Ca3Cu3Ga6Sn2Si (C2)

This crystal was modelled from CaCuGa2Si (Imm2) by replacing 66.7% of the Si by Sn in an ordered pattern.

Method
Structure relaxed by r2SCAN in the program VASP. Relaxed separately: the machine-learned potential PET-OMAD-S.

Computing times, on virtual CPUs of a shared Intel Xeon server
Method | k-points | One run
r2SCAN (VASP) | 7×7×4 | not given
r2SCAN (GPAW) | 7×7×4 | 19 min on 8 CPUs
PET-OMAD-S | n/a | under 1 s on 1 CPU
One run is the wall time to compute the 15-atom cell from scratch, at fixed geometry with those k-points, plus any analysis of its bands, orbitals and charges, which differs between methods.

A machine-learned potential finds that this structure, once disturbed, distorts and gains at least 16 meV per atom. The density of states is a broadened average over interpolated bands, and can be 20% or more from the value at the Fermi level itself.

Properties
Method | Formation energy (eV/atom) | Volume per atom (Å³) | Density of states within 0.4 eV of E_F (states/eV per atom)
r2SCAN | −0.362 | 19.57 | 0.22
PET-OMAD-S | −0.351 | 19.24 | n/a

It has no band gap in r2SCAN.

Stability
At 0 K, PET-OMAD-S finds it unstable, with imaginary vibration at the zone centre (down to 33i cm⁻¹).

Structure
data_Ca3Cu3Ga6Sn2Si
_symmetry_space_group_name_H-M 'C2'
_symmetry_Int_Tables_number 5
_cell_length_a 5.96
_cell_length_b 10.923
_cell_length_c 9.467
_cell_angle_alpha 90
_cell_angle_beta 107.73
_cell_angle_gamma 90
loop_
_atom_site_label
_atom_site_fract_x
_atom_site_fract_y
_atom_site_fract_z
Sn1 0.1646 0.7832 0.3261
Si1 0 0.2696 0
Ca1 0.1666 0.1548 0.3311
Ca2 0 0.6631 0
Cu1 0 0.4239 0.5
Cu2 0.2946 0.4103 0.1476
Ga1 0.1634 0.5417 0.3293
Ga2 0 0.0447 0
Ga3 0 0.9272 0.5
Ga4 0.3472 0.9178 0.149